NaTlCaS2 (C2/m)

NaTlCaS2 was built from NaTlCdTe2 (C2/m) by replacing Te by S, then replacing Cd by Ca.

The geometry is from r2SCAN (our DFT code, 500 eV cutoff) under symmetry constraints. Single-point runs followed with G0W0@HSE06 (VASP).

Computing times, on virtual CPUs of a shared AMD EPYC server
Method | k-points | One run
r2SCAN (our DFT code) | 6×6×6 | 89 s on 1 CPU
r2SCAN+SOC (our DFT code) | 6×6×6 | 1.9 min on 2 CPUs
HSE06 (our DFT code) | 4×4×4 | 49 s on 2 CPUs
G0W0@HSE06 (VASP) | 2×2×2 | not given
evGW0@PBEsol (VASP) | 2×2×2 | not given
One run is the wall time to compute the 10-atom cell from scratch, at fixed geometry with those k-points, plus any analysis of its bands, orbitals and charges, which differs between methods.

An atom moved by 0.8 Å as the cell relaxed, so its bonds may not be those that it was built with. The cell's proportions changed by 27% as it relaxed. The G0W0@HSE06 k-mesh misses a band edge, which was reached by a step of 0.27 eV along the r2SCAN bands. Spin-orbit coupling is left out of the properties listed below, though the crystal holds Tl. The formation energy's elemental references include the S8 molecule.

Property | Method and value
Band gap (eV) | r2SCAN gives 2.31, G0W0@HSE06 gives 3.17
Formation energy (eV/atom) | r2SCAN gives −1.380
Volume per atom (Å³) | r2SCAN gives 25.82
Mean static permittivity | r2SCAN gives 14.8

In r2SCAN the gap is indirect; the valence edge is mainly S p. The self-consistent evGW0@PBEsol in the program VASP gives a band gap of 2.98 eV. The machine-learned potential PET-OMAD-S+D3(BJ) disagrees on the volume per atom, giving 23.80 Å³. The hybrid DD-r2SCANH+SOC in our DFT code has no result, as it needs a permittivity, and no sound one was reached.

At 0 K, r2SCAN finds no imaginary vibration at the zone centre.

The crystal is monoclinic (C2/m). Its primitive cell in extended XYZ format, in Å:
10
Lattice="0 -4.7908 0 -7.7454 2.3954 -0.8881 -2.5253 2.3954 -7.248" pbc="T T T"
Na -2.796 -2.395 -5.704
Na -7.474 2.395 -2.432
Ca -5.581 0 -6.131
Ca -4.69 0 -2.005
S -5.42 -2.395 -0.624
S -4.85 2.395 -7.513
S -6.984 0 -3.693
S -3.287 0 -4.443
Tl -2.126 -2.395 -2.406
Tl -8.144 2.395 -5.73